Relaxed structures: ZrTi2Nb2N5

A uniaxial stress strained ZrTi2Nb2N5 along [0001]. Positive strain is tensile. The atoms and the rest of the lattice relaxed, so that the only stress is the imposed one.

ZrTi2Nb2N5 (R3m), unstable to distortion according to a learned potential, relaxed in r2SCAN (VASP):
{"group": "R3m", "cell": {"a": 3.087, "c": 38.218}, "sites": [["N", "3a", 0, 0, 0.099], ["N", "3a", 0, 0, 0.302], ["N", "3a", 0, 0, 0.4952], ["N", "3a", 0, 0, 0.7035], ["N", "3a", 0, 0, 0.9005], ["Nb", "3a", 0, 0, 0.0031], ["Nb", "3a", 0, 0, 0.6006], ["Ti", "3a", 0, 0, 0.4007], ["Ti", "3a", 0, 0, 0.7975], ["Zr", "3a", 0, 0, 0.1979]]}

ZrTi2Nb2N5 (R3m), unstable to distortion according to a learned potential, relaxed in PBEsol (VASP):
{"group": "R3m", "cell": {"a": 3.066, "c": 37.872}, "sites": [["N", "3a", 0, 0, 0.0989], ["N", "3a", 0, 0, 0.3021], ["N", "3a", 0, 0, 0.4951], ["N", "3a", 0, 0, 0.7034], ["N", "3a", 0, 0, 0.9008], ["Nb", "3a", 0, 0, 0.0029], ["Nb", "3a", 0, 0, 0.6008], ["Ti", "3a", 0, 0, 0.4008], ["Ti", "3a", 0, 0, 0.7974], ["Zr", "3a", 0, 0, 0.1979]]}

ZrTi2Nb2N5 (R3m), -1.2% uniaxial strain along [0001], relaxed in r2SCAN (VASP):
{"group": "R3m", "cell": {"a": 3.101, "c": 37.758}, "sites": [["N", "3a", 0, 0, 0.0993], ["N", "3a", 0, 0, 0.2968], ["N", "3a", 0, 0, 0.5046], ["N", "3a", 0, 0, 0.6979], ["N", "3a", 0, 0, 0.9011], ["Nb", "3a", 0, 0, 0.3991], ["Nb", "3a", 0, 0, 0.9972], ["Ti", "3a", 0, 0, 0.2026], ["Ti", "3a", 0, 0, 0.5994], ["Zr", "3a", 0, 0, 0.8019]]}

ZrTi2Nb2N5 (R3m), -1.2% uniaxial strain along [0001], relaxed in PBEsol (VASP):
{"group": "R3m", "cell": {"a": 3.08, "c": 37.417}, "sites": [["N", "3a", 0, 0, 0.0989], ["N", "3a", 0, 0, 0.3021], ["N", "3a", 0, 0, 0.4952], ["N", "3a", 0, 0, 0.7031], ["N", "3a", 0, 0, 0.901], ["Nb", "3a", 0, 0, 0.0027], ["Nb", "3a", 0, 0, 0.6011], ["Ti", "3a", 0, 0, 0.4008], ["Ti", "3a", 0, 0, 0.7973], ["Zr", "3a", 0, 0, 0.198]]}

ZrTi2Nb2N5 (R3m), -2.4% uniaxial strain along [0001], relaxed in r2SCAN (VASP):
{"group": "R3m", "cell": {"a": 3.115, "c": 37.299}, "sites": [["N", "3a", 0, 0, 0.0989], ["N", "3a", 0, 0, 0.3021], ["N", "3a", 0, 0, 0.4955], ["N", "3a", 0, 0, 0.7029], ["N", "3a", 0, 0, 0.9009], ["Nb", "3a", 0, 0, 0.0023], ["Nb", "3a", 0, 0, 0.6013], ["Ti", "3a", 0, 0, 0.4006], ["Ti", "3a", 0, 0, 0.7973], ["Zr", "3a", 0, 0, 0.1982]]}

ZrTi2Nb2N5 (R3m), -2.4% uniaxial strain along [0001], relaxed in PBEsol (VASP):
{"group": "R3m", "cell": {"a": 3.094, "c": 36.963}, "sites": [["N", "3a", 0, 0, 0.0989], ["N", "3a", 0, 0, 0.2972], ["N", "3a", 0, 0, 0.5047], ["N", "3a", 0, 0, 0.6979], ["N", "3a", 0, 0, 0.9012], ["Nb", "3a", 0, 0, 0.3986], ["Nb", "3a", 0, 0, 0.9977], ["Ti", "3a", 0, 0, 0.2028], ["Ti", "3a", 0, 0, 0.5992], ["Zr", "3a", 0, 0, 0.8019]]}

ZrTi2Nb2N5 (R3m), -3.6% uniaxial strain along [0001], relaxed in r2SCAN (VASP):
{"group": "R3m", "cell": {"a": 3.129, "c": 36.841}, "sites": [["N", "3a", 0, 0, 0.0989], ["N", "3a", 0, 0, 0.3021], ["N", "3a", 0, 0, 0.4956], ["N", "3a", 0, 0, 0.7026], ["N", "3a", 0, 0, 0.9011], ["Nb", "3a", 0, 0, 0.002], ["Nb", "3a", 0, 0, 0.6016], ["Ti", "3a", 0, 0, 0.4007], ["Ti", "3a", 0, 0, 0.7972], ["Zr", "3a", 0, 0, 0.1983]]}

ZrTi2Nb2N5 (R3m), -3.6% uniaxial strain along [0001], relaxed in PBEsol (VASP):
{"group": "R3m", "cell": {"a": 3.107, "c": 36.508}, "sites": [["N", "3a", 0, 0, 0.0988], ["N", "3a", 0, 0, 0.2973], ["N", "3a", 0, 0, 0.5046], ["N", "3a", 0, 0, 0.6979], ["N", "3a", 0, 0, 0.9012], ["Nb", "3a", 0, 0, 0.3984], ["Nb", "3a", 0, 0, 0.9979], ["Ti", "3a", 0, 0, 0.2029], ["Ti", "3a", 0, 0, 0.5992], ["Zr", "3a", 0, 0, 0.8018]]}

ZrTi2Nb2N5 (R3m), -3.6% uniaxial strain along [0001], other dimensions held, relaxed in r2SCAN (VASP):
{"group": "R3m", "cell": {"a": 3.087, "c": 36.841}, "sites": [["N", "3a", 0, 0, 0.0991], ["N", "3a", 0, 0, 0.2969], ["N", "3a", 0, 0, 0.5047], ["N", "3a", 0, 0, 0.6979], ["N", "3a", 0, 0, 0.9011], ["Nb", "3a", 0, 0, 0.3987], ["Nb", "3a", 0, 0, 0.9976], ["Ti", "3a", 0, 0, 0.2028], ["Ti", "3a", 0, 0, 0.5993], ["Zr", "3a", 0, 0, 0.8019]]}

ZrTi2Nb2N5 (R3m), -3.6% uniaxial strain along [0001], other dimensions held, relaxed in PBEsol (VASP):
{"group": "R3m", "cell": {"a": 3.066, "c": 36.508}, "sites": [["N", "3a", 0, 0, 0.0988], ["N", "3a", 0, 0, 0.3022], ["N", "3a", 0, 0, 0.495], ["N", "3a", 0, 0, 0.7031], ["N", "3a", 0, 0, 0.9011], ["Nb", "3a", 0, 0, 0.0025], ["Nb", "3a", 0, 0, 0.6014], ["Ti", "3a", 0, 0, 0.4008], ["Ti", "3a", 0, 0, 0.7971], ["Zr", "3a", 0, 0, 0.198]]}
